Relaxed structures: CdSnSTe

Hydrostatic pressure was applied to CdSnSTe. The atoms and the lattice relaxed at each pressure.

CdSnSTe (Cm), relaxed in r2SCAN (VASP):
{"group": "Cm", "cell": {"a": 14.294, "b": 8.646, "c": 8.593, "beta": 123.49}, "sites": [["Cd", "2a", 0.0109, 0.5, 0.8143], ["Cd", "2a", 0.0294, 0, 0.2987], ["Cd", "4b", 0.237, 0.2609, 0.7747], ["S", "2a", 0.2126, 0.5, 0.9301], ["S", "2a", 0.2245, 0, 0.9246], ["S", "4b", 0.0065, 0.2137, 0.4978], ["Sn", "2a", 0.0085, 0, 0.7271], ["Sn", "2a", 0.4828, 0, 0.2365], ["Sn", "4b", 0.2813, 0.2535, 0.2667], ["Te", "2a", 0.2334, 0.5, 0.4734], ["Te", "2a", 0.2811, 0, 0.5048], ["Te", "4b", 0.4837, 0.2614, 0.0061]]}

CdSnSTe (Cm), relaxed in OFR2 (VASP):
{"group": "Cm", "cell": {"a": 14.242, "b": 8.353, "c": 8.29, "beta": 124.43}, "sites": [["Cd", "2a", 0.0114, 0.5, 0.7485], ["Cd", "2a", 0.499, 0.5, 0.2671], ["Cd", "4b", 0.2391, 0.2518, 0.7605], ["S", "2a", 0.2393, 0.5, 0.9695], ["S", "2a", 0.2425, 0, 0.9765], ["S", "4b", 0.0083, 0.2393, 0.5115], ["Sn", "2a", 0.0111, 0, 0.7385], ["Sn", "2a", 0.4926, 0, 0.2578], ["Sn", "4b", 0.2563, 0.2493, 0.2403], ["Te", "2a", 0.248, 0.5, 0.5015], ["Te", "2a", 0.2585, 0, 0.5112], ["Te", "4b", 0.495, 0.2516, 0.0024]]}

CdSnSTe (started in Cm), at 1.5 GPa, relaxed in PBEsol (GPAW):
16
Lattice="4.7581 -0.001 6.6257 -2.3877 4.1359 6.6332 -2.3776 -4.1209 6.6263" pbc="T T T"
Cd -0.609 1.056 1.805
Te -0.61 1.056 6.661
Sn 0.587 -1.017 8.463
Cd -2.971 1.044 8.501
Cd 0.582 3.095 8.501
S -1.861 -0.966 9.908
S 1.77 1.129 9.907
S -1.728 2.995 9.867
Sn -0.583 -3.1 11.441
Sn 2.977 -1.044 11.441
Cd -0.614 1.062 11.436
Te 0.559 -0.967 13.277
Te -2.972 1.017 13.31
Te 0.606 3.083 13.309
S -0.551 0.956 16.504
Sn 0.586 -1.014 18.016

CdSnSTe (started in Cm), at 1.5 GPa, relaxed in r2SCAN (VASP):
16
Lattice="4.8419 0.0011 6.6857 -2.4473 4.2391 6.7072 -2.4211 -4.192 6.6862" pbc="T T T"
Te -0.607 1.05 6.742
Te -0.622 -3.146 6.804
Te 3.037 -1.032 6.806
Sn 0.6 -1.038 8.519
Cd -3.026 1.087 8.582
Cd 0.572 3.165 8.581
S -2.009 -0.998 10.011
S 1.866 1.241 10.012
S -1.714 2.968 10.014
Sn -0.595 -3.154 11.541
Sn 3.031 -1.062 11.54
Cd -0.648 1.13 11.547
Te 0.527 -0.911 13.289
Cd 1.743 -3.015 15.152
S -0.533 0.925 16.688
Sn 0.587 -1.015 18.176

CdSnSTe (started in Cm), at 3 GPa, relaxed in PBEsol (GPAW):
16
Lattice="4.7282 -0.001 6.5715 -2.3685 4.1033 6.5759 -2.3622 -4.0948 6.5718" pbc="T T T"
Cd -0.598 1.036 1.8
Te -0.605 1.049 6.604
Sn 0.585 -1.012 8.4
Cd -2.95 1.032 8.425
Cd 0.583 3.071 8.425
S -1.84 -0.962 9.829
S 1.754 1.113 9.829
S -1.724 2.987 9.781
Sn -0.578 -3.081 11.341
Sn 2.959 -1.038 11.341
Cd -0.601 1.045 11.339
Te 0.563 -0.973 13.176
Te -2.945 1.006 13.191
Te 0.603 3.055 13.191
S -0.547 0.951 16.366
Sn 0.585 -1.011 17.87

CdSnSTe (started in Cm), at 3 GPa, relaxed in r2SCAN (VASP):
16
Lattice="4.7942 0.0037 6.6455 -2.415 4.1837 6.6625 -2.3995 -4.1499 6.6459" pbc="T T T"
Cd -0.622 1.078 1.815
Te -0.597 -3.122 6.716
Te 3.004 -1.044 6.716
Te -0.609 1.055 6.69
Sn 0.589 -1.019 8.475
Cd -2.999 1.068 8.523
Cd 0.574 3.132 8.522
S -1.74 3.015 9.917
S -1.929 -0.964 9.953
S 1.8 1.19 9.954
Sn -0.589 -3.117 11.477
Sn 2.994 -1.047 11.476
Cd -0.627 1.088 11.464
Te 0.551 -0.953 13.281
S -0.545 0.945 16.581
Sn 0.582 -1.005 18.07

CdSnSTe (started in Cm), at 4.5 GPa, relaxed in PBEsol (GPAW):
16
Lattice="4.7019 -0.001 6.515 -2.3543 4.0789 6.5186 -2.3495 -4.0732 6.5157" pbc="T T T"
Cd -0.593 1.026 1.791
Te -0.601 1.041 6.546
Sn 0.581 -1.007 8.336
Cd -2.934 1.024 8.348
Cd 0.581 3.053 8.347
S -1.826 -0.955 9.749
S 1.747 1.105 9.747
S -1.717 2.976 9.695
Sn -0.575 -3.066 11.236
Sn 2.943 -1.034 11.235
Cd -0.598 1.032 11.241
Te 0.563 -0.974 13.064
Te -2.93 1.001 13.077
Te 0.597 3.035 13.073
S -0.544 0.944 16.226
Sn 0.582 -1.006 17.72

CdSnSTe (started in Cm), at 4.5 GPa, relaxed in r2SCAN (VASP):
16
Lattice="4.762 0.0013 6.5945 -2.3968 4.1522 6.6086 -2.3812 -4.123 6.5949" pbc="T T T"
Cd -0.608 1.053 1.814
Te -0.606 1.051 6.634
Te -0.588 -3.104 6.651
Te 2.983 -1.043 6.651
Sn 0.585 -1.012 8.42
Cd -2.979 1.058 8.451
Cd 0.575 3.11 8.45
S -1.74 3.015 9.831
S -1.894 -0.956 9.878
S 1.775 1.164 9.877
Sn -0.583 -3.097 11.383
Sn 2.976 -1.042 11.383
Cd -0.616 1.068 11.377
Te 0.559 -0.966 13.198
S -0.545 0.946 16.449
Sn 0.579 -1.001 17.936

CdSnSTe (started in Cm), at 4.5 GPa, relaxed in OFR2 (VASP):
16
Lattice="4.7188 -0.001 6.5402 -2.367 4.1006 6.5469 -2.3576 -4.0869 6.5406" pbc="T T T"
Cd -0.595 1.032 1.804
Te -0.601 1.042 6.571
Sn 0.581 -1.006 8.358
Cd -2.947 1.034 8.373
Cd 0.579 3.069 8.373
S -1.725 2.99 9.737
S -1.847 -0.955 9.79
S 1.753 1.123 9.79
Sn -0.577 -3.074 11.285
Sn 2.952 -1.037 11.285
Cd -0.602 1.044 11.287
Te 0.564 -0.976 13.104
Te -2.944 1.018 13.133
Te 0.592 3.06 13.132
S -0.543 0.943 16.297
Sn 0.58 -1.003 17.795
